Relaxed structures: Fe2NiB2

In Fe2NiB2, a fraction x of the Ni atoms was replaced by Co. Every composition used one cell of 10 atoms with 2 of these sites, and the atoms and the lattice relaxed.

Fe2NiB2 (P2/m), spin-polarized, relaxed in r2SCAN:
{"group": "P2/m", "cell": {"a": 2.923, "b": 2.927, "c": 5.354, "beta": 105.81}, "sites": [["B", "2n", 0.2988, 0.5, 0.5976], ["Fe", "2m", 0.1422, 0, 0.2843], ["Ni", "1e", 0.5, 0.5, 0]]}

Fe2NiB2 (P2/m), spin-polarized, relaxed in PBEsol:
{"group": "P2/m", "cell": {"a": 2.91, "b": 2.816, "c": 5.332, "beta": 105.82}, "sites": [["B", "2n", 0.3, 0.5, 0.5999], ["Fe", "2m", 0.145, 0, 0.29], ["Ni", "1e", 0.5, 0.5, 0]]}

Fe2NiB2 (P2/m), spin-polarized, relaxed in r2SCAN+rVV10:
{"group": "P2/m", "cell": {"a": 2.918, "b": 2.913, "c": 5.343, "beta": 105.83}, "sites": [["B", "2n", 0.2989, 0.5, 0.5979], ["Fe", "2m", 0.1419, 0, 0.2838], ["Ni", "1e", 0.5, 0.5, 0]]}

Fe2NiB2 (P2/m), spin-polarized, relaxed in HSE03:
{"group": "P2/m", "cell": {"a": 2.92, "b": 3.031, "c": 5.368, "beta": 105.75}, "sites": [["B", "2n", 0.2979, 0.5, 0.5956], ["Fe", "2m", 0.1399, 0, 0.28], ["Ni", "1e", 0.5, 0.5, 0]]}

Fe2NiB2 (P2/m), spin-polarized, relaxed in HSE06:
{"group": "P2/m", "cell": {"a": 2.918, "b": 3.033, "c": 5.364, "beta": 105.75}, "sites": [["B", "2n", 0.298, 0.5, 0.5959], ["Fe", "2m", 0.1401, 0, 0.2802], ["Ni", "1e", 0.5, 0.5, 0]]}

Fe4CoNiB4 (C2/m), spin-polarized, relaxed in PBEsol:
{"group": "C2/m", "cell": {"a": 5.844, "b": 5.579, "c": 5.368, "beta": 105.82}, "sites": [["B", "4i", 0.0998, 0.5, 0.4002], ["B", "4i", 0.1008, 0, 0.4018], ["Co", "2a", 0, 0, 0], ["Fe", "8j", 0.1775, 0.2502, 0.711], ["Ni", "2b", 0, 0.5, 0]]}

Fe4CoNiB4 (C2/m), spin-polarized, relaxed in r2SCAN+rVV10:
{"group": "C2/m", "cell": {"a": 5.789, "b": 5.801, "c": 5.431, "beta": 105.4}, "sites": [["B", "4i", 0.0989, 0.5, 0.4001], ["B", "4i", 0.1029, 0, 0.407], ["Co", "2a", 0, 0, 0], ["Fe", "8j", 0.179, 0.2501, 0.7155], ["Ni", "2b", 0, 0.5, 0]]}

Fe4CoNiB4 (C2/m), spin-polarized, relaxed in HSE03:
{"group": "C2/m", "cell": {"a": 5.839, "b": 5.961, "c": 5.475, "beta": 105.53}, "sites": [["B", "4i", 0.0997, 0.5, 0.4036], ["B", "4i", 0.1047, 0, 0.4131], ["Co", "2a", 0, 0, 0], ["Fe", "8j", 0.1802, 0.2507, 0.7208], ["Ni", "2b", 0, 0.5, 0]]}

Fe4CoNiB4 (C2/m), spin-polarized, relaxed in HSE06:
{"group": "C2/m", "cell": {"a": 5.839, "b": 5.957, "c": 5.474, "beta": 105.53}, "sites": [["B", "4i", 0.0997, 0.5, 0.4037], ["B", "4i", 0.1047, 0, 0.4134], ["Co", "2a", 0, 0, 0], ["Fe", "8j", 0.1803, 0.2508, 0.7211], ["Ni", "2b", 0, 0.5, 0]]}

Fe2CoB2 (P2/m), spin-polarized, relaxed in r2SCAN:
{"group": "P2/m", "cell": {"a": 2.906, "b": 2.909, "c": 5.451, "beta": 105.45}, "sites": [["B", "2n", 0.2974, 0.5, 0.5949], ["Co", "1e", 0.5, 0.5, 0], ["Fe", "2m", 0.1409, 0, 0.2819]]}

Fe2CoB2 (P2/m), spin-polarized, relaxed in PBEsol:
{"group": "P2/m", "cell": {"a": 2.902, "b": 2.795, "c": 5.39, "beta": 105.6}, "sites": [["B", "2n", 0.2995, 0.5, 0.5991], ["Co", "1e", 0.5, 0.5, 0], ["Fe", "2m", 0.1439, 0, 0.2878]]}

Fe2CoB2 (P2/m), spin-polarized, relaxed in HSE06:
{"group": "P2/m", "cell": {"a": 2.931, "b": 2.96, "c": 5.457, "beta": 105.54}, "sites": [["B", "2n", 0.2971, 0.5, 0.5945], ["Co", "1e", 0.5, 0.5, 0], ["Fe", "2m", 0.1395, 0, 0.2782]]}
